Relaxed structures: K2Sn2AsSb

Films of K2Sn2AsSb with (11-20) faces were cut to different thicknesses. Each has the bulk's composition, and bare surfaces. Indices refer to the conventional cell of the ordered crystal (P3m1). The in-plane lattice was held at the bulk's, and all atoms relaxed.

The (11-20) surface of K2Sn2AsSb (P3m1), 4.3 Å film, relaxed in PBE (VASP):
12
Lattice="13.0522 0 0 0 7.5006 0 0 0 15.1652" pbc="T T F"
K 13.027 1.234 6.115
K 6.586 6.126 6.207
Sb 4.445 1.365 6.384
As 11.004 6.221 6.828
Sn 9.357 4.258 7.427
Sn 2.697 3.297 7.488
Sn 9.357 0.508 7.739
Sn 2.697 7.048 7.677
As 11.004 2.471 8.337
Sb 4.445 5.115 8.781
K 6.586 2.376 8.958
K 13.027 4.984 9.051

The (11-20) surface of K2Sn2AsSb (P3m1), 6.5 Å film, relaxed in PBE (VASP):
18
Lattice="13.0522 0 0 0 7.5006 0 0 0 17.3304" pbc="T T F"
K 6.744 6.297 5.825
K 12.952 1.198 6.024
Sb 3.61 1.255 6.221
As 10.212 6.237 6.432
Sn 9.431 3.758 7.121
Sn 2.936 3.905 7.102
Sn 10.057 0.067 8.665
K 6.511 2.014 8.665
As 11.391 2.466 8.665
Sb 5.2 5.036 8.665
K 12.916 5.234 8.665
Sn 3.503 7.389 8.665
Sn 9.431 3.758 10.21
Sn 2.936 3.905 10.229
As 10.212 6.237 10.898
Sb 3.61 1.255 11.109
K 12.952 1.198 11.306
K 6.744 6.297 11.506

The (11-20) surface of K2Sn2AsSb (P3m1), 8.7 Å film, relaxed in PBE (VASP):
24
Lattice="13.0522 0 0 0 7.5006 0 0 0 19.4956" pbc="T T F"
K 6.355 6.071 5.723
K 12.607 1.449 5.99
Sb 3.251 0.599 6.593
As 9.825 6.911 6.811
Sn 2.559 3.199 7.696
Sn 9.123 4.445 7.719
K 6.807 1.457 8.03
K 0.116 5.875 8.162
Sb 5.21 4.428 8.47
As 11.57 3.068 8.576
Sn 10.167 0.799 9.062
Sn 3.591 6.703 9.057
Sn 3.591 2.952 10.438
Sn 10.167 4.55 10.433
As 11.57 6.818 10.919
Sb 5.21 0.678 11.025
K 0.116 2.124 11.333
K 6.807 5.207 11.466
Sn 9.123 0.695 11.776
Sn 2.559 6.949 11.8
As 9.825 3.161 12.685
Sb 3.251 4.35 12.903
K 12.607 5.199 13.505
K 6.355 2.32 13.773
